Computed properties of B6N5Sb (P-62m)

This crystal was built from B6N5P (P-62m; itself made from BN by substitution) by replacing P by Sb.

How was it computed?
Structure relaxed by rev-vdW-DF2 in the program Quantum ESPRESSO. Also run on that structure: r2SCAN+rVV10 (VASP) and LDA (GPAW).

Computing times, on virtual CPUs of a shared server
Method | k-points | One run
rev-vdW-DF2 (Quantum ESPRESSO) | 7×7×4 | 3.1 min on 4 CPUs
LDA (GPAW) | 7×7×4 | not given
r2SCAN+rVV10 (VASP) | 7×7×4 | not given
One run is the wall time to compute the 12-atom cell from scratch, at fixed geometry with those k-points, plus any analysis of its bands, orbitals and charges, which differs between methods.

A machine-learned potential finds that this structure, once disturbed, distorts and gains at least 419 meV per atom.

Where are the atoms?
data_B6N5Sb
_symmetry_space_group_name_H-M 'P-62m'
_symmetry_Int_Tables_number 189
_cell_length_a 4.739
_cell_length_b 4.739
_cell_length_c 6.744
_cell_angle_alpha 90
_cell_angle_beta 90
_cell_angle_gamma 120
loop_
_atom_site_label
_atom_site_fract_x
_atom_site_fract_y
_atom_site_fract_z
B1 0 0.666 0
B2 0 0.5868 0.5
N1 0 0.3349 0
N2 0.3333 0.6667 0.5
Sb1 0 0 0.5

What does the calculation predict?
Property | Method and value
Band gap (eV) | rev-vdW-DF2 gives 0.13, r2SCAN+rVV10 gives 0.35, LDA gives 0.00
Formation energy (eV/atom) | rev-vdW-DF2 gives −0.392
Volume per atom (Å³) | rev-vdW-DF2 gives 10.93

The rev-vdW-DF2 gap is so narrow that the bands may be crossed or inverted. In VASP, rev-vdW-DF2 gives a band gap of 0.00 eV. Local-orbital LDA in the program CP2K disagrees on the formation energy, giving −0.563 eV/atom. The hybrid HSE06@PBE in the program GPAW has no result, as it needs a gap in the underlying bands, and they have none.